Monoclinic AgMnBO3 from first principles

The starting structure is that of LiFeBO3 (Cc), with Fe replaced by Mn, and Li replaced by Ag.

Method
VASP relaxed the atoms and the lattice in PBE+U, with PBE PAW potentials (B, O, Mn_pv, Ag), a 520 eV cutoff, Gaussian smearing of 0.05 eV, U = 3.9 eV on Mn d and 5×5×2 k-points along the computed cell's own vectors. r2SCAN was run once at that geometry, with no U, from the same starting spins. The spins are collinear and spin–orbit coupling is left out, so no moment has an orbital part. An atom's moment is the part within a sphere round it, so the atoms' moments needn't add up to the cell's. In a test, such moments on V to Ni lay typically 0.2 to 0.4 μB from measured ordered moments. In a test, a search of spin orders like the one below ended with antiparallel spins for three in four known antiferromagnets, and with parallel ones for seven in eight ferromagnets.

Computing times, on virtual CPUs of a shared server
Method | k-points | Work | Runs | Total CPU time
PBE+U (VASP) | 5×5×2 | 1 cell of 24 atoms, relaxed | 6 | 2.2 h
r2SCAN (VASP) | 5×5×2 | 1 cell of 24 atoms, fixed geometry | 1 | 46 min
A total includes any relaxation, mostly from another method's geometry, and further runs for band edges, spin states, other properties or references, whose cells and meshes can differ.

The PBE+U formation energy is against the pure elements, each relaxed by the same method but with no U on Mn. It includes the fitted corrections of Wang et al. (2021) that the Materials Project uses: −0.687 eV for each O and −1.668 eV for each Mn. In a test on known compounds, such values lay typically 0.05 eV per atom from measured enthalpies, and over 0.18 in one case of ten. It doesn't show whether the crystal is stable against other compounds.

Structure
The crystal is monoclinic (C2/c). Its 24-atom cell in fractional coordinates:
a, b, c = 5.563, 5.563, 10.768 Å; α, β, γ = 91.75°, 91.75°, 118.41°
B 0.9868 0.3196 0.1368
B 0.3196 0.9868 0.6368
B 0.6838 0.0166 0.3802
B 0.0166 0.6838 0.8802
O 0.8944 0.2657 0.4293
O 0.2657 0.8944 0.9293
O 0.7377 0.109 0.0877
O 0.109 0.7377 0.5877
O 0.0076 0.5714 0.1752
O 0.5714 0.0076 0.6752
O 0.432 0.9958 0.3417
O 0.9958 0.432 0.8417
O 0.7908 0.7255 0.8694
O 0.7255 0.7908 0.3694
O 0.2779 0.2126 0.6476
O 0.2126 0.2779 0.1476
Mn 0.3236 0.9688 0.1344
Mn 0.9688 0.3236 0.6344
Mn 0.6798 0.0346 0.8826
Mn 0.0346 0.6798 0.3826
Ag 0.6471 0.6345 0.6273
Ag 0.6345 0.6471 0.1273
Ag 0.3563 0.3689 0.3897
Ag 0.3689 0.3563 0.8897

Spin moments in μB, in the same order of atoms:
PBE+U: 0.01 0.01 −0.01 −0.01 −0.01 −0.01 0.01 0.01 0.01 0.01 −0.01 −0.01 −0.02 −0.02 0.02 0.02 4.61 4.61 −4.61 −4.61 0.01 0.01 −0.01 −0.01
r2SCAN: 0.01 0.01 −0.01 −0.01 −0.01 −0.01 0.01 0.01 0.01 0.01 −0.01 −0.01 −0.04 −0.04 0.04 0.04 4.52 4.52 −4.52 −4.52 0.02 0.02 −0.02 −0.02

Results
Property | Method and value
Net spin moment of the 24-atom cell | PBE+U gives 0.00 μB, r2SCAN gives 0.00 μB
Formation energy | PBE+U gives −1.932 eV/atom
Volume | PBE+U gives 12.19 Å³ per atom

In PBE+U the state given has antiparallel spins that cancel, and a gap at the computed k-points. Its spins started with sizes of 5 μB on Mn. The crystal was first relaxed from a start with parallel spins, and two other patterns of signs were then tried at that geometry. The lower lay 7 meV per atom of Mn below the first state, so it was relaxed in its turn and is the one given. The first had parallel spins, with a net moment of 20.00 μB for this cell. So small a difference leaves the true order open. The relaxation kept the symmetry of the atoms and their starting spins. Any distortions of under 0.02 Å were then averaged out. The crystal started in the space group Cc and ended in C2/c. That change may belong to this one state at 0 K, and need not be seen in a sample.